Crystal record: Mg4AgPd3Sb4 (P-43m)

Mg4AgPd3Sb4 was built from MgPdSb (F-43m) by replacing 25% of the Pd by Ag in an ordered pattern.

VASP relaxed the cell in PBEsol, with PBE PAW potentials (Mg, Pd, Ag, Sb), a 450 eV cutoff, Gaussian smearing of 0.1 eV. A copy was also relaxed with the machine-learned potential PET-OMAD-S.

Computing times, on virtual CPUs of a shared Intel Xeon server
Method | k-points | One run
PBEsol (VASP) | 6×6×6 | 2.3 min on 1 CPU
PET-OMAD-S | n/a | under 1 s on 1 CPU
One run is the wall time to compute the 12-atom cell from scratch, at fixed geometry with those k-points, plus any analysis of its bands, orbitals and charges, which differs between methods.

The thermal expansion is from quasi-harmonic theory to first order, for the perfect crystal. Against 85 measured crystals, PBEsol's mean coefficient was typically 8% off in insulators and 12% in metals, mostly too low, and one time in ten a quarter off or more. The phonons were computed in supercells, with k-meshes of their own and a smearing of 0.3 eV. The learned potential's expansion is only a rough guide: typically 10% off PBEsol's, and at times a third or more. A metal's electrons add a small part, which the learned potential leaves out. The heat capacity is that of harmonic phonons and any free electrons at the static lattice, with the work of expansion. Against 97 measured crystals, PBEsol's heat capacity was typically 1.5% off, and one time in ten 5% or more.

The crystal is cubic (P-43m). Its primitive cell in fractional coordinates:
a, b, c = 6.316, 6.316, 6.316 Å; α, β, γ = 90°, 90°, 90°
Mg 0.4955 0.4955 0.4955
Mg 0.4955 0.0045 0.0045
Mg 0.0045 0.4955 0.0045
Mg 0.0045 0.0045 0.4955
Ag 0.75 0.75 0.75
Pd 0.75 0.25 0.25
Pd 0.25 0.75 0.25
Pd 0.25 0.25 0.75
Sb 0.0045 0.0045 0.0045
Sb 0.0045 0.4955 0.4955
Sb 0.4955 0.0045 0.4955
Sb 0.4955 0.4955 0.0045

Property | PBEsol | PET-OMAD-S
Formation energy (eV/atom) | −0.544 | −0.537
Volume per atom (Å³) | 20.99 | 20.98
Mean linear thermal expansion coefficient at 300 K (10⁻⁶/K) | 13.4 | 14.4
Heat capacity at constant pressure at 300 K (J/(K·mol of atoms)) | 24.5 | 24.3

It has no band gap in PBEsol, and the states at the Fermi level are mainly Sb p and Pd d.

At 0 K, PBEsol finds no imaginary vibration at the zone centre.